Relaxed structures: PtPd3Te4Se4

In PtPd3Te4Se4, one Se atom in 12 (site 2 of 4) was replaced by S or Cl. All runs used one cell of 36 atoms, in which the atoms and the lattice relaxed.

PtPd3Te4Se4 (P3m1), relaxed in PBE (VASP):
{"group": "P3m1", "cell": {"a": 3.953, "c": 20.257}, "sites": [["Pd", "1c", "2/3", "1/3", 0.249], ["Pd", "1c", "2/3", "1/3", 0.4966], ["Pd", "1c", "2/3", "1/3", 0.7451], ["Pt", "1c", "2/3", "1/3", 0.9997], ["Se", "1b", "1/3", "2/3", 0.1877], ["Se", "1b", "1/3", "2/3", 0.4342], ["Se", "1b", "1/3", "2/3", 0.6823], ["Se", "1b", "1/3", "2/3", 0.9374], ["Te", "1a", 0, 0, 0.0685], ["Te", "1a", 0, 0, 0.319], ["Te", "1a", 0, 0, 0.5664], ["Te", "1a", 0, 0, 0.814]]}

S substituting for Se (site 2 of 4) in PtPd3Te4Se4 (P3m1), 1 in 12, relaxed in PBE (VASP):
{"group": "P31m", "cell": {"a": 6.833, "c": 20.238}, "sites": [["Pd", "3c", 0, 0.6662, 0.5024], ["Pd", "3c", 0, 0.6667, 0.7507], ["Pd", "3c", 0, 0.6736, 0.2564], ["Pt", "3c", 0, 0.6671, 0.0009], ["S", "1a", 0, 0, 0.3129], ["Se", "1a", 0, 0, 0.0634], ["Se", "1a", 0, 0, 0.564], ["Se", "1a", 0, 0, 0.8121], ["Se", "2b", "1/3", "2/3", 0.0635], ["Se", "2b", "1/3", "2/3", 0.3191], ["Se", "2b", "1/3", "2/3", 0.5654], ["Se", "2b", "1/3", "2/3", 0.8125], ["Te", "3c", 0, 0.3341, 0.9318], ["Te", "3c", 0, 0.3342, 0.6804], ["Te", "3c", 0, 0.3345, 0.4322], ["Te", "3c", 0, 0.3403, 0.1874]]}

Cl substituting for Se (site 2 of 4) in PtPd3Te4Se4 (P3m1), 1 in 12, relaxed in PBE (VASP):
{"group": "P31m", "cell": {"a": 6.839, "c": 20.449}, "sites": [["Cl", "1a", 0, 0, 0.3215], ["Pd", "3c", 0, 0.6628, 0.2512], ["Pd", "3c", 0, 0.6667, 0.7519], ["Pd", "3c", 0, 0.6684, 0.5061], ["Pt", "3c", 0, 0.6652, 0.9992], ["Se", "1a", 0, 0, 0.063], ["Se", "1a", 0, 0, 0.568], ["Se", "1a", 0, 0, 0.8132], ["Se", "2b", "1/3", "2/3", 0.0605], ["Se", "2b", "1/3", "2/3", 0.3125], ["Se", "2b", "1/3", "2/3", 0.568], ["Se", "2b", "1/3", "2/3", 0.8127], ["Te", "3c", 0, 0.328, 0.183], ["Te", "3c", 0, 0.332, 0.9311], ["Te", "3c", 0, 0.3347, 0.6825], ["Te", "3c", 0, 0.3405, 0.4372]]}
